Computed properties of Cd4SeSTe2 (I-4)

This crystal was modelled from Cd2SeTe (I-42d) by replacing 50% of the Se by S in an ordered pattern.

We optimised the atoms and lattice with plane-wave HSE06 in VASP, keeping the symmetry. For comparison we relaxed it with r2SCAN (VASP) and the machine-learned potential SevenNet-l3i5.

Computing times, on virtual CPUs of a shared Intel Xeon server
Method | k-points | One run
HSE06 (VASP) | 2×2×2 | 6.6 min on 1 CPU
r2SCAN (VASP) | 6×6×6 | 4 min on 2 CPUs
mBJ (VASP) | 6×6×6 | 2.7 min on 2 CPUs
TASK (VASP) | 6×6×6 | 2.7 min on 2 CPUs
N12-SX (VASP) | 3×3×3 | 2.9 min on 12 CPUs
SevenNet-l3i5 | n/a | under 1 s on 1 CPU
One run is the wall time to compute the 8-atom cell from scratch, at fixed geometry with those k-points, plus any analysis of its bands, orbitals and charges, which differs between methods. Semilocal runs correct the energies, forces and stresses of HSE06 (VASP) and N12-SX (VASP) for a coarse k-mesh, and a single run's time leaves them out.

Spin-orbit coupling is left out of the properties listed below, though the crystal holds Te. The formation energy's elemental references include the S8 molecule. The HSE06 k-mesh is coarse, which can put its gap about 0.1 eV off.

The crystal is tetragonal (I-4). Its primitive cell in POSCAR format:
Cd4SeSTe2
1.0
-3.1443 3.1443 6.2733
3.1443 -3.1443 6.2733
3.1443 3.1443 -6.2733
S Se Cd Te
1 1 4 2
Direct
0.25 0.75 0.5
0.5 0.5 0
0.5938 0.6294 0.4788
0.3706 0.8495 0.9644
0.1505 0.1149 0.5212
0.8851 0.4062 0.0356
0.75 0.25 0.5
0 0 0

Cd has 1 S at 2.57, 1 Se at 2.67 and 2 Te at 2.82 to 2.83 Å.

Band gap (eV): HSE06 gives 1.53, r2SCAN gives 1.10
Formation energy (eV/atom): HSE06 gives −0.653, r2SCAN gives −0.655, SevenNet-l3i5 gives −0.538
Volume per atom (Å³): HSE06 gives 31.01, r2SCAN gives 30.94, SevenNet-l3i5 gives 31.92
Bulk modulus (GPa): HSE06 gives 47, r2SCAN gives 48, SevenNet-l3i5 gives 40
Harmonic-mean electron mass (m_e): r2SCAN gives 0.100
Harmonic-mean hole mass (m_e): r2SCAN gives 0.26

In HSE06 the gap is direct; the conduction edge is mainly Cd s and Te s. LDA in the program GPAW disagrees on the band gap, giving 0.36 eV. All-electron WC in the program FLEUR disagrees on the band gap, giving 0.48 eV.

At 0 K, PBEsol in the program VASP finds no imaginary vibration at the zone centre.